Computed properties of Cs2TaBrCl3I2 (Fmm2)

This crystal was derived from Cs2NbCl4I2 (I4/mmm) by replacing Nb by Ta, then replacing 25% of the Cl by Br in an ordered pattern.

The DFT code relaxed the cell in r2SCAN, with the DFT code's soft PAW datasets, plane waves to 500 eV, Gaussian smearing of 0.1 eV. A copy was also relaxed with the hybrid HSE06 and PBEsol.

Computing times, on virtual CPUs of a shared AMD EPYC server
Method | k-points | One run
r2SCAN | 6×6×6 | 2.8 min on 1 CPU
PBEsol | 6×6×6 | 88 s on 1 CPU
r2SCAN+SOC | 6×6×6 | 2.7 min on 4 CPUs
HSE06 | 6×6×6 | 2 min on 12 CPUs
HSE12s | 6×6×6 | 57 s on 12 CPUs
One run is the wall time to compute the 9-atom cell from scratch, at fixed geometry with those k-points, plus any analysis of its bands, orbitals and charges, which differs between methods.

The formation energy's elemental references include the Br2 molecule and the I2 molecule. HSE06 tends to make a metal's bands too wide and its moments too large, so a GGA is often nearer to measurement. The density of states is a broadened average over interpolated bands, and can be 20% or more from the value at the Fermi level itself. A review of the runs doubts the band gap and density of states, as a missing or small moment may come from starting with too little spin, or none.

{"space_group": "Fmm2 (No. 42)", "abc_angstrom": [10.685, 10.955, 11.32], "angles": [90, 90, 90], "sites": [["Br", "4a", 0, 0, 0.7741], ["Cl", "4a", 0, 0, 0.216], ["Cl", "8c", 0, 0.2181, 0.002], ["Ta", "4a", 0, 0, 0.0028], ["I", "8d", 0.2628, 0, 0.0009], ["Cs", "8b", 0.25, 0.25, 0.2506]]}

At 0 K, PBEsol finds no imaginary vibration at the zone centre, though the machine-learned potential MACE-MPA-0 finds a vibration that is very soft or unstable.

Formation energy (eV/atom): r2SCAN gives −1.662, HSE06 gives −1.511, PBEsol gives −1.491
Volume per atom (Å³): r2SCAN gives 36.81, HSE06 gives 38.65, PBEsol gives 34.64
Bulk modulus (GPa): r2SCAN gives 11, PBEsol gives 11
Density of states within 0.4 eV of E_F (states/eV per atom): r2SCAN gives 0.74, HSE06 gives 0.35, PBEsol gives 0.76

It has no band gap in r2SCAN, and the states at the Fermi level are mainly Ta d. It has none in HSE06 or HSE12s either.